Relaxed structures: Sn6Ge5Si

Biaxial strain was applied to Sn6Ge5Si in the (0001) plane. Positive strain is tensile. Indices refer to the conventional cell of the ordered crystal (P3m1). The atoms and the rest of the lattice relaxed, so that the only stress is the imposed one.

Sn6Ge5Si (P3m1), relaxed in PBEsol (VASP):
{"group": "P3m1", "cell": {"a": 4.282, "c": 21.37}, "sites": [["Ge", "1b", "1/3", "2/3", 0.6588], ["Ge", "1b", "1/3", "2/3", 0.839], ["Ge", "1c", "2/3", "1/3", 0.3551], ["Ge", "1c", "2/3", "1/3", 0.6908], ["Ge", "1c", "2/3", "1/3", 0.807], ["Si", "1b", "1/3", "2/3", 0.1905], ["Sn", "1b", "1/3", "2/3", 0.3125], ["Sn", "1b", "1/3", "2/3", 0.5347], ["Sn", "1b", "1/3", "2/3", 0.9632], ["Sn", "1c", "2/3", "1/3", 0.0192], ["Sn", "1c", "2/3", "1/3", 0.1511], ["Sn", "1c", "2/3", "1/3", 0.4781]]}

Sn6Ge5Si (P3m1), -0.8% biaxial strain in the (0001) plane, relaxed in r2SCAN (VASP):
{"group": "P3m1", "cell": {"a": 4.267, "c": 21.518}, "sites": [["Ge", "1b", "1/3", "2/3", 0.6569], ["Ge", "1b", "1/3", "2/3", 0.8407], ["Ge", "1c", "2/3", "1/3", 0.3555], ["Ge", "1c", "2/3", "1/3", 0.6908], ["Ge", "1c", "2/3", "1/3", 0.8067], ["Si", "1b", "1/3", "2/3", 0.191], ["Sn", "1b", "1/3", "2/3", 0.3125], ["Sn", "1b", "1/3", "2/3", 0.5334], ["Sn", "1b", "1/3", "2/3", 0.9642], ["Sn", "1c", "2/3", "1/3", 0.0195], ["Sn", "1c", "2/3", "1/3", 0.1509], ["Sn", "1c", "2/3", "1/3", 0.4779]]}

Sn6Ge5Si (P3m1), -0.8% biaxial strain in the (0001) plane, relaxed in PBEsol (VASP):
{"group": "P3m1", "cell": {"a": 4.247, "c": 21.477}, "sites": [["Ge", "1b", "1/3", "2/3", 0.6585], ["Ge", "1b", "1/3", "2/3", 0.8394], ["Ge", "1c", "2/3", "1/3", 0.3554], ["Ge", "1c", "2/3", "1/3", 0.691], ["Ge", "1c", "2/3", "1/3", 0.8067], ["Si", "1b", "1/3", "2/3", 0.1909], ["Sn", "1b", "1/3", "2/3", 0.3121], ["Sn", "1b", "1/3", "2/3", 0.535], ["Sn", "1b", "1/3", "2/3", 0.9629], ["Sn", "1c", "2/3", "1/3", 0.0197], ["Sn", "1c", "2/3", "1/3", 0.1508], ["Sn", "1c", "2/3", "1/3", 0.4776]]}

Sn6Ge5Si (P3m1), -1.6% biaxial strain in the (0001) plane, relaxed in r2SCAN (VASP):
{"group": "P3m1", "cell": {"a": 4.232, "c": 21.598}, "sites": [["Ge", "1b", "1/3", "2/3", 0.6569], ["Ge", "1b", "1/3", "2/3", 0.8407], ["Ge", "1c", "2/3", "1/3", 0.3557], ["Ge", "1c", "2/3", "1/3", 0.6911], ["Ge", "1c", "2/3", "1/3", 0.8064], ["Si", "1b", "1/3", "2/3", 0.1913], ["Sn", "1b", "1/3", "2/3", 0.3122], ["Sn", "1b", "1/3", "2/3", 0.534], ["Sn", "1b", "1/3", "2/3", 0.9636], ["Sn", "1c", "2/3", "1/3", 0.0199], ["Sn", "1c", "2/3", "1/3", 0.1507], ["Sn", "1c", "2/3", "1/3", 0.4775]]}

Sn6Ge5Si (P3m1), -1.6% biaxial strain in the (0001) plane, relaxed in PBEsol (VASP):
{"group": "P3m1", "cell": {"a": 4.213, "c": 21.592}, "sites": [["Ge", "1b", "1/3", "2/3", 0.6581], ["Ge", "1b", "1/3", "2/3", 0.8397], ["Ge", "1c", "2/3", "1/3", 0.3556], ["Ge", "1c", "2/3", "1/3", 0.6913], ["Ge", "1c", "2/3", "1/3", 0.8064], ["Si", "1b", "1/3", "2/3", 0.1912], ["Sn", "1b", "1/3", "2/3", 0.3117], ["Sn", "1b", "1/3", "2/3", 0.5355], ["Sn", "1b", "1/3", "2/3", 0.9624], ["Sn", "1c", "2/3", "1/3", 0.0203], ["Sn", "1c", "2/3", "1/3", 0.1506], ["Sn", "1c", "2/3", "1/3", 0.477]]}

Sn6Ge5Si (P3m1), -2.4% biaxial strain in the (0001) plane, relaxed in r2SCAN (VASP):
{"group": "P3m1", "cell": {"a": 4.198, "c": 21.687}, "sites": [["Ge", "1b", "1/3", "2/3", 0.657], ["Ge", "1b", "1/3", "2/3", 0.8407], ["Ge", "1c", "2/3", "1/3", 0.3558], ["Ge", "1c", "2/3", "1/3", 0.6915], ["Ge", "1c", "2/3", "1/3", 0.8062], ["Si", "1b", "1/3", "2/3", 0.1915], ["Sn", "1b", "1/3", "2/3", 0.3117], ["Sn", "1b", "1/3", "2/3", 0.5347], ["Sn", "1b", "1/3", "2/3", 0.963], ["Sn", "1c", "2/3", "1/3", 0.0203], ["Sn", "1c", "2/3", "1/3", 0.1504], ["Sn", "1c", "2/3", "1/3", 0.477]]}

Sn6Ge5Si (P3m1), -2.4% biaxial strain in the (0001) plane, relaxed in PBEsol (VASP):
{"group": "P3m1", "cell": {"a": 4.179, "c": 21.707}, "sites": [["Ge", "1b", "1/3", "2/3", 0.658], ["Ge", "1b", "1/3", "2/3", 0.8397], ["Ge", "1c", "2/3", "1/3", 0.3559], ["Ge", "1c", "2/3", "1/3", 0.6916], ["Ge", "1c", "2/3", "1/3", 0.806], ["Si", "1b", "1/3", "2/3", 0.1916], ["Sn", "1b", "1/3", "2/3", 0.3114], ["Sn", "1b", "1/3", "2/3", 0.5361], ["Sn", "1b", "1/3", "2/3", 0.9617], ["Sn", "1c", "2/3", "1/3", 0.021], ["Sn", "1c", "2/3", "1/3", 0.1505], ["Sn", "1c", "2/3", "1/3", 0.4765]]}

Sn6Ge5Si (P3m1), -2.4% biaxial strain in the (0001) plane, other dimensions held, relaxed in r2SCAN (VASP):
{"group": "P3m1", "cell": {"a": 4.198, "c": 21.442}, "sites": [["Ge", "1b", "1/3", "2/3", 0.6574], ["Ge", "1b", "1/3", "2/3", 0.8403], ["Ge", "1c", "2/3", "1/3", 0.3557], ["Ge", "1c", "2/3", "1/3", 0.6912], ["Ge", "1c", "2/3", "1/3", 0.8064], ["Si", "1b", "1/3", "2/3", 0.1912], ["Sn", "1b", "1/3", "2/3", 0.312], ["Sn", "1b", "1/3", "2/3", 0.5346], ["Sn", "1b", "1/3", "2/3", 0.9631], ["Sn", "1c", "2/3", "1/3", 0.02], ["Sn", "1c", "2/3", "1/3", 0.1506], ["Sn", "1c", "2/3", "1/3", 0.4774]]}

Sn6Ge5Si (P3m1), -2.4% biaxial strain in the (0001) plane, other dimensions held, relaxed in PBEsol (VASP):
{"group": "P3m1", "cell": {"a": 4.179, "c": 21.371}, "sites": [["Ge", "1b", "1/3", "2/3", 0.6587], ["Ge", "1b", "1/3", "2/3", 0.8391], ["Ge", "1c", "2/3", "1/3", 0.3557], ["Ge", "1c", "2/3", "1/3", 0.6913], ["Ge", "1c", "2/3", "1/3", 0.8065], ["Si", "1b", "1/3", "2/3", 0.1911], ["Sn", "1b", "1/3", "2/3", 0.3117], ["Sn", "1b", "1/3", "2/3", 0.536], ["Sn", "1b", "1/3", "2/3", 0.9619], ["Sn", "1c", "2/3", "1/3", 0.0203], ["Sn", "1c", "2/3", "1/3", 0.1505], ["Sn", "1c", "2/3", "1/3", 0.4771]]}
